Relaxed structures: MnSb2O6

Films of MnSb2O6 with (11-20) faces were cut to different thicknesses. Each has the bulk's composition, and bare surfaces. The in-plane lattice was held at the bulk's, and all atoms relaxed.

The (11-20) surface of MnSb2O6 (P-31m), 5.2 Å film, spin-polarized, relaxed in r2SCAN (doubtful: the cell's symmetry or starting geometry may have kept it from a lower structure):
18
Lattice="4.6393 0 0 0 9.0345 0 0 0 17.459" pbc="T T F"
O 1.694 0 6.379
O 0.844 3.176 6.915
O 0.844 5.858 6.915
Sb 2.184 1.723 7.285
Sb 2.184 7.312 7.285
Mn 0.13 4.517 7.866
O 3.607 0 8.067
O 3.308 3.111 8.402
O 3.308 5.923 8.402
O 1.332 1.406 9.057
O 1.332 7.629 9.057
O 1.033 4.517 9.392
Mn 4.509 0 9.593
Sb 2.455 2.795 10.174
Sb 2.455 6.24 10.174
O 3.795 1.341 10.544
O 3.795 7.694 10.544
O 2.945 4.517 11.08

The (11-20) surface of MnSb2O6 (P-31m), 5.2 Å film, spin-polarized, relaxed in PBEsol (doubtful):
18
Lattice="4.5979 0 0 0 9.0489 0 0 0 17.459" pbc="T T F"
O 1.253 0 6.453
O 0.52 3.239 6.969
O 0.52 5.81 6.969
Sb 1.978 1.774 7.123
Sb 1.978 7.275 7.123
Mn 4.521 4.524 7.993
O 3.745 0 8.161
O 3.173 3.242 8.479
O 3.173 5.806 8.479
O 1.425 1.282 8.98
O 1.425 7.767 8.98
O 0.853 4.524 9.298
Mn 0.077 0 9.466
Sb 2.62 2.751 10.336
Sb 2.62 6.298 10.336
O 4.078 1.286 10.49
O 4.078 7.763 10.49
O 3.345 4.524 11.006

The (11-20) surface of MnSb2O6 (P-31m), 7.8 Å film, spin-polarized, relaxed in r2SCAN:
27
Lattice="4.6393 0 0 0 9.0345 0 0 0 20.071" pbc="T T F"
O 1.182 0 6.497
O 1.079 2.915 6.548
O 1.079 6.12 6.548
Sb 2.026 1.54 7.398
Sb 2.026 7.495 7.398
Mn 0.221 4.517 7.464
O 3.262 0 7.94
O 3.291 2.857 8.3
O 3.291 6.178 8.3
O 1.18 1.561 9.184
O 1.18 7.474 9.184
O 1.22 4.517 9.359
Mn 0 0 10.036
Sb 2.32 2.984 10.036
Sb 2.32 6.05 10.036
O 3.419 4.517 10.712
O 3.459 1.561 10.887
O 3.459 7.474 10.887
O 1.348 2.857 11.771
O 1.348 6.178 11.771
O 1.377 0 12.131
Mn 4.418 4.517 12.607
Sb 2.613 1.54 12.673
Sb 2.613 7.495 12.673
O 3.561 2.915 13.523
O 3.561 6.12 13.523
O 3.458 0 13.574

The (11-20) surface of MnSb2O6 (P-31m), 7.8 Å film, spin-polarized, relaxed in PBEsol:
27
Lattice="4.5979 0 0 0 9.0489 0 0 0 20.071" pbc="T T F"
O 1.168 0 6.434
O 0.905 3.062 6.716
O 0.905 5.986 6.716
Sb 2.001 1.578 7.359
Sb 2.001 7.471 7.359
Mn 0.059 4.524 7.577
O 3.232 0 7.97
O 3.283 2.973 8.282
O 3.283 6.076 8.282
O 1.17 1.553 9.183
O 1.17 7.496 9.183
O 1.167 4.524 9.362
Mn 0 0 10.036
Sb 2.299 2.999 10.036
Sb 2.299 6.05 10.036
O 3.431 4.524 10.709
O 3.428 1.553 10.888
O 3.428 7.496 10.888
O 1.315 2.973 11.789
O 1.315 6.076 11.789
O 1.366 0 12.101
Mn 4.539 4.524 12.494
Sb 2.597 1.578 12.712
Sb 2.597 7.471 12.712
O 3.693 3.062 13.355
O 3.693 5.986 13.355
O 3.43 0 13.637

The (11-20) surface of MnSb2O6 (P-31m), 10.4 Å film, spin-polarized, relaxed in r2SCAN:
36
Lattice="4.6393 0 0 0 9.0345 0 0 0 22.683" pbc="T T F"
O 1.11 0 6.51
O 1.062 2.914 6.531
O 1.062 6.121 6.531
Sb 1.971 1.532 7.404
Mn 0.211 4.517 7.437
Sb 1.971 7.503 7.404
O 3.205 0 7.934
O 3.278 2.834 8.282
O 3.278 6.201 8.282
O 1.145 1.574 9.199
O 1.145 7.46 9.199
O 1.228 4.517 9.324
Sb 2.327 2.994 10.012
Sb 2.327 6.041 10.012
Mn 4.589 0 10.122
O 3.413 4.517 10.717
O 3.367 1.591 10.966
O 3.367 7.444 10.966
O 1.272 2.926 11.717
O 1.272 6.108 11.717
O 1.226 0 11.966
Mn 0.051 4.517 12.561
Sb 2.312 1.524 12.671
Sb 2.312 7.511 12.671
O 3.411 0 13.359
O 3.495 2.943 13.484
O 3.495 6.091 13.484
O 1.362 1.684 14.401
O 1.362 7.351 14.401
O 1.434 4.517 14.749
Mn 4.428 0 15.246
Sb 2.669 2.986 15.279
Sb 2.669 6.049 15.279
O 3.578 1.604 16.152
O 3.53 4.517 16.173
O 3.578 7.431 16.152

The (11-20) surface of MnSb2O6 (P-31m), 10.4 Å film, spin-polarized, relaxed in PBEsol:
36
Lattice="4.5979 0 0 0 9.0489 0 0 0 22.683" pbc="T T F"
O 1.218 0 6.442
O 0.921 3.067 6.705
O 0.921 5.982 6.705
Sb 2.017 1.591 7.373
Sb 2.017 7.458 7.373
Mn 0.066 4.524 7.567
O 3.247 0 8.04
O 3.297 2.991 8.289
O 3.297 6.058 8.289
O 1.164 1.577 9.174
O 1.164 7.472 9.174
O 1.155 4.524 9.364
Mn 4.485 0 9.956
Sb 2.301 3.018 10.039
Sb 2.301 6.031 10.039
O 3.38 4.524 10.799
O 3.372 1.59 10.934
O 3.372 7.459 10.934
O 1.226 2.935 11.749
O 1.226 6.114 11.749
O 1.218 0 11.884
Sb 2.297 1.507 12.644
Sb 2.297 7.542 12.644
Mn 0.112 4.524 12.727
O 3.443 0 13.319
O 3.433 2.947 13.509
O 3.433 6.102 13.509
O 1.301 1.533 14.394
O 1.301 7.516 14.394
O 1.351 4.524 14.643
Mn 4.532 0 15.116
Sb 2.58 2.934 15.31
Sb 2.58 6.115 15.31
O 3.677 1.458 15.978
O 3.677 7.591 15.978
O 3.38 4.524 16.241
